Relaxed structures: Cs2DyCuCl6

In Cs2DyCuCl6, every Cs atom was replaced by K, Rb or Tl. Each began in the structure of Cs2DyCuCl6, and the atoms and the lattice relaxed within its symmetry.

Cs2DyCuCl6 (Fm-3m), spin-polarized, unstable to distortion according to a learned potential, relaxed in PBEsol (VASP):
{"group": "Fm-3m", "cell": {"a": 10.256}, "sites": [["Cl", "24e", 0, 0, 0.257], ["Cs", "8c", 0.25, 0.25, 0.25], ["Cu", "4b", 0, 0, 0.5], ["Dy", "4a", 0, 0, 0]]}

Rb2DyCuCl6 (Fm-3m), spin-polarized, unstable to distortion according to a learned potential, relaxed in PBEsol (VASP):
{"group": "Fm-3m", "cell": {"a": 10.167}, "sites": [["Cl", "24e", 0, 0, 0.2577], ["Cu", "4b", 0, 0, 0.5], ["Dy", "4a", 0, 0, 0], ["Rb", "8c", 0.25, 0.25, 0.25]]}

Tl2DyCuCl6 (Fm-3m), held on the lattice of Cs2DyCuCl6, spin-polarized, relaxed in PBEsol (VASP):
{"group": "Fm-3m", "cell": {"a": 10.255}, "sites": [["Cl", "24e", 0, 0, 0.2576], ["Cu", "4b", 0, 0, 0.5], ["Dy", "4a", 0, 0, 0], ["Tl", "8c", 0.25, 0.25, 0.25]]}
